Relaxed structures: WMoS2Te2

Sheets with different numbers of (001) layers were taken from layered WMoS2Te2, stacked as in the bulk. Indices refer to the conventional cell of the ordered crystal (Pm). Each sheet stands free in vacuum, and its atoms and in-plane lattice relaxed.

WMoS2Te2 (Pm), relaxed in PBE+D3(BJ) (VASP):
{"group": "Pm", "cell": {"a": 6.254, "b": 3.194, "c": 13.004, "beta": 100.1}, "sites": [["Mo", "1a", 0.6732, 0, 0.492], ["Mo", "1b", 0.8206, 0.5, 0.9923], ["S", "1a", 0.475, 0, 0.6352], ["S", "1a", 0.8776, 0, 0.865], ["S", "1b", 0.126, 0.5, 0.1349], ["S", "1b", 0.5217, 0.5, 0.3651], ["Te", "1a", 0.0163, 0, 0.3751], ["Te", "1a", 0.608, 0, 0.1246], ["Te", "1b", 0.3929, 0.5, 0.8754], ["Te", "1b", 0.983, 0.5, 0.6254], ["W", "1a", 0.1792, 0, 0.0071], ["W", "1b", 0.3266, 0.5, 0.5079]]}

A sheet of WMoS2Te2 (Pm), 2 layers, relaxed in PBE+D3(BJ) (VASP):
12
Lattice="6.2371 0 0 0 3.1926 0 0 0 22.8521" pbc="T T F"
S 5.783 0 6.462
Te 2.728 1.596 6.577
Mo 5.134 1.596 8.095
W 1.098 0 8.29
Te 3.505 0 9.801
S 0.472 1.596 9.926
S 2.431 1.596 12.926
Te 5.492 0 13.047
Mo 3.086 0 14.554
W 0.886 1.596 14.755
Te 4.712 1.596 16.278
S 1.517 0 16.391
